Computed properties of H2CaCdO2Cl2 (P3m1)

This crystal was built from HCdOCl (P63mc) by making a 1 + 1 superlattice of Cd and Ca (0001) planes.

How was it computed?
VASP relaxed the cell in r2SCAN, with PBE PAW potentials (H, O, Cl, Ca_sv, Cd), a 520 eV cutoff, Gaussian smearing of 0.02 eV. That geometry also served for G0W0@PBE (VASP). A copy was also relaxed with PBE (Quantum ESPRESSO).

Computing times, on virtual CPUs of a shared server
Method | k-points | One run
r2SCAN (VASP) | 8×8×3 | not given
r2SCAN (GPAW) | 8×8×3 | 2.3 min on 4 CPUs
PBE (Quantum ESPRESSO) | 8×8×3 | not given
r2SCAN+D3(BJ) (GPAW) | 8×8×3 | 3.8 min on 2 CPUs
HSE06@PBE (GPAW) | 5×5×2 | 2.2 min on 2 CPUs
G0W0@PBE (VASP) | 4×4×1 | not given
One run is the wall time to compute the 8-atom cell from scratch, at fixed geometry with those k-points, plus any analysis of its bands, orbitals and charges, which differs between methods.

The G0W0@PBE gap is rough, as its k-mesh is coarse.

What does the calculation predict?
Property | r2SCAN | G0W0@PBE | PBE
Band gap (eV) | 3.90 | 5.26 | 3.14
Formation energy (eV/atom) | −1.809 | n/a | −1.622
Volume per atom (Å³) | 15.48 | n/a | 16.27
Bulk modulus (GPa) | n/a | n/a | 31
Harmonic-mean electron mass (m_e) | 0.471 | n/a | 0.468
Shear modulus (GPa) | n/a | n/a | 12

In r2SCAN the valence edge is mainly Cl p and O p.

What is known of its stability?
At 0 K, PBE finds no imaginary vibration at the zone centre.

Where are the atoms?
data_H2CaCdO2Cl2
_symmetry_space_group_name_H-M 'P3m1'
_symmetry_Int_Tables_number 156
_cell_length_a 3.78
_cell_length_b 3.78
_cell_length_c 10.005
_cell_angle_alpha 90
_cell_angle_beta 90
_cell_angle_gamma 120
loop_
_atom_site_label
_atom_site_fract_x
_atom_site_fract_y
_atom_site_fract_z
H1 0 0 0.3127
H2 0 0 0.8211
O1 0 0 0.4096
O2 0 0 0.9182
Cl1 0.3333 0.6667 0.1589
Cl2 0.6667 0.3333 0.6644
Ca1 0.3333 0.6667 0.485
Cd1 0.6667 0.3333 0.9892